Relaxed structures: Cu2ZnGeSe4

In Cu2ZnGeSe4, one Ge atom in 4 was replaced by Ti or Ir. All runs used one cell of 32 atoms, in which the atoms and the lattice relaxed.

Ti substituting for Ge in Cu2ZnGeSe4 (I-42m), 1 in 4, relaxed in r2SCAN:
{"group": "I-4m2", "cell": {"a": 7.91, "c": 22.314}, "sites": [["Cu", "16j", 0.2485, 0.2493, 0.8749], ["Ge", "2a", 0, 0, 0], ["Ge", "2c", 0, 0.5, 0.25], ["Ge", "2d", 0, 0.5, 0.75], ["Se", "8i", 0, 0.2452, 0.0643], ["Se", "8i", 0, 0.2463, 0.5642], ["Se", "8i", 0, 0.2543, 0.814], ["Se", "8i", 0, 0.2556, 0.3149], ["Ti", "2b", 0, 0, 0.5], ["Zn", "4e", 0, 0, 0.2507], ["Zn", "4f", 0, 0.5, 0.501]]}

Ti substituting for Ge in Cu2ZnGeSe4 (I-42m), 1 in 4, relaxed in PBEsol:
{"group": "I-4m2", "cell": {"a": 7.877, "c": 22.067}, "sites": [["Cu", "16j", 0.2489, 0.2496, 0.8749], ["Ge", "2a", 0, 0, 0], ["Ge", "2c", 0, 0.5, 0.25], ["Ge", "2d", 0, 0.5, 0.75], ["Se", "8i", 0, 0.2467, 0.5646], ["Se", "8i", 0, 0.2469, 0.0652], ["Se", "8i", 0, 0.2529, 0.815], ["Se", "8i", 0, 0.2538, 0.3157], ["Ti", "2b", 0, 0, 0.5], ["Zn", "4e", 0, 0, 0.2505], ["Zn", "4f", 0, 0.5, 0.5008]]}

Ti substituting for Ge in Cu2ZnGeSe4 (I-42m), 1 in 4, relaxed in r2SCAN+SOC:
{"group": "I-4m2", "cell": {"a": 7.91, "c": 22.315}, "sites": [["Cu", "16j", 0.2486, 0.2493, 0.8749], ["Ge", "2a", 0, 0, 0], ["Ge", "2c", 0, 0.5, 0.25], ["Ge", "2d", 0, 0.5, 0.75], ["Se", "8i", 0, 0.2453, 0.0643], ["Se", "8i", 0, 0.2464, 0.5642], ["Se", "8i", 0, 0.2543, 0.814], ["Se", "8i", 0, 0.2556, 0.3149], ["Ti", "2b", 0, 0, 0.5], ["Zn", "4e", 0, 0, 0.2507], ["Zn", "4f", 0, 0.5, 0.5009]]}

Ir substituting for Ge in Cu2ZnGeSe4 (I-42m), 1 in 4, relaxed in r2SCAN:
{"group": "I-4m2", "cell": {"a": 7.912, "c": 22.173}, "sites": [["Cu", "16j", 0.2473, 0.2515, 0.624], ["Ge", "2a", 0, 0, 0], ["Ge", "2c", 0, 0.5, 0.25], ["Ge", "2d", 0, 0.5, 0.75], ["Ir", "2b", 0, 0, 0.5], ["Se", "8i", 0, 0.2423, 0.5637], ["Se", "8i", 0, 0.2464, 0.0642], ["Se", "8i", 0, 0.2541, 0.3153], ["Se", "8i", 0, 0.2547, 0.815], ["Zn", "4e", 0, 0, 0.2505], ["Zn", "4f", 0, 0.5, 0.5026]]}

Ir substituting for Ge in Cu2ZnGeSe4 (I-42m), 1 in 4, relaxed in PBEsol:
{"group": "I-4m2", "cell": {"a": 7.88, "c": 21.942}, "sites": [["Cu", "16j", 0.2481, 0.2508, 0.6242], ["Ge", "2a", 0, 0, 0], ["Ge", "2c", 0, 0.5, 0.25], ["Ge", "2d", 0, 0.5, 0.75], ["Ir", "2b", 0, 0, 0.5], ["Se", "8i", 0, 0.2414, 0.5643], ["Se", "8i", 0, 0.2488, 0.0649], ["Se", "8i", 0, 0.2517, 0.316], ["Se", "8i", 0, 0.2533, 0.8163], ["Zn", "4e", 0, 0, 0.2499], ["Zn", "4f", 0, 0.5, 0.503]]}

Ir substituting for Ge in Cu2ZnGeSe4 (I-42m), 1 in 4, relaxed in r2SCAN+SOC:
{"group": "I-4m2", "cell": {"a": 7.913, "c": 22.184}, "sites": [["Cu", "16j", 0.2476, 0.2514, 0.6241], ["Ge", "2a", 0, 0, 0], ["Ge", "2c", 0, 0.5, 0.25], ["Ge", "2d", 0, 0.5, 0.75], ["Ir", "2b", 0, 0, 0.5], ["Se", "8i", 0, 0.2425, 0.5638], ["Se", "8i", 0, 0.2467, 0.0642], ["Se", "8i", 0, 0.254, 0.3153], ["Se", "8i", 0, 0.2546, 0.815], ["Zn", "4e", 0, 0, 0.2504], ["Zn", "4f", 0, 0.5, 0.5025]]}
